Ni3Ti2S2 (R-3m)

Ni3Ti2S2 was modelled from Ni3Sn2S2 (R-3m) by replacing Sn by Ti.

Method
We optimised the atoms and lattice with plane-wave PBEsol in our DFT code, keeping the symmetry. For comparison we relaxed it with the machine-learned potential PET-OMat-S, r2SCAN (our DFT code) and PBE (VASP).

Computing times, on virtual CPUs of a shared Intel Xeon (Granite Rapids) server
Method | k-points | One run
PBEsol (our DFT code) | 9×9×9 | 50 s on 1 CPU
PBE (VASP) | 9×9×9 | not given
r2SCAN (our DFT code) | 9×9×9 | 2.1 min on 1 CPU
PET-OMat-S | n/a | under 1 s on 1 CPU
One run is the wall time to compute the 7-atom cell from scratch, at fixed geometry with those k-points, plus any analysis of its bands, orbitals and charges, which differs between methods.

A machine-learned potential finds that this structure, once disturbed, distorts and gains at least 48 meV per atom. The density of states is a broadened average over interpolated bands, and can be 20% or more from the value at the Fermi level itself. The properties listed below are for a state with no moment on Ni. The formation energy's elemental references include the S8 molecule.

Structure
data_Ni3Ti2S2
_symmetry_space_group_name_H-M 'R-3m'
_symmetry_Int_Tables_number 166
_cell_length_a 5.02
_cell_length_b 5.02
_cell_length_c 12.533
_cell_angle_alpha 90
_cell_angle_beta 90
_cell_angle_gamma 120
loop_
_atom_site_label
_atom_site_fract_x
_atom_site_fract_y
_atom_site_fract_z
S1 0 0 0.2024
Ni1 0 0.5 0
Ti1 0 0 0
Ti2 0 0 0.5

Stability
At 0 K, PBEsol finds it unstable, with imaginary vibration at the zone centre (down to 100i cm⁻¹).

Properties
Property | PBEsol | PET-OMat-S | r2SCAN | PBE
Formation energy (eV/atom) | −0.534 | −0.451 | −0.507 | −0.435
Volume per atom (Å³) | 13.02 | 13.55 | 13.43 | 13.64
Bulk modulus (GPa) | 149 | 131 | 137 | n/a
Density of states at E_F (states/eV per atom) | 0.93 | n/a | 0.80 | 0.97
Shear modulus (GPa) | 60 | 51 | 58 | n/a
Debye temperature from elasticity (K) | 445 | 410 | 440 | n/a
Highest phonon at Γ (cm⁻¹) | 392 | 377 | 395 | n/a

It has no band gap in PBEsol, and the states at the Fermi level are mainly Ti d and Ni d.